Relaxed structures: CuGaSe2

Biaxial strain was applied to CuGaSe2 in the (001) plane. Positive strain is tensile. The atoms and the rest of the lattice relaxed, so that the only stress is the imposed one.

CuGaSe2 (I-42d), +0.5% biaxial strain in the (001) plane, relaxed in PBE:
{"group": "I-42d", "cell": {"a": 5.7, "c": 11.198}, "sites": [["Cu", "4a", 0, 0, 0], ["Ga", "4b", 0, 0, 0.5], ["Se", "8d", 0.2441, 0.75, 0.125]]}

CuGaSe2 (I-42d), +1% biaxial strain in the (001) plane, relaxed in PBE:
{"group": "I-42d", "cell": {"a": 5.729, "c": 11.134}, "sites": [["Cu", "4a", 0, 0, 0], ["Ga", "4b", 0, 0, 0.5], ["Se", "8d", 0.2444, 0.75, 0.125]]}

CuGaSe2 (I-42d), +1.5% biaxial strain in the (001) plane, other dimensions held, relaxed in PBE:
{"group": "I-42d", "cell": {"a": 5.757, "c": 11.261}, "sites": [["Cu", "4a", 0, 0, 0], ["Ga", "4b", 0, 0, 0.5], ["Se", "8d", 0.2447, 0.75, 0.125]]}
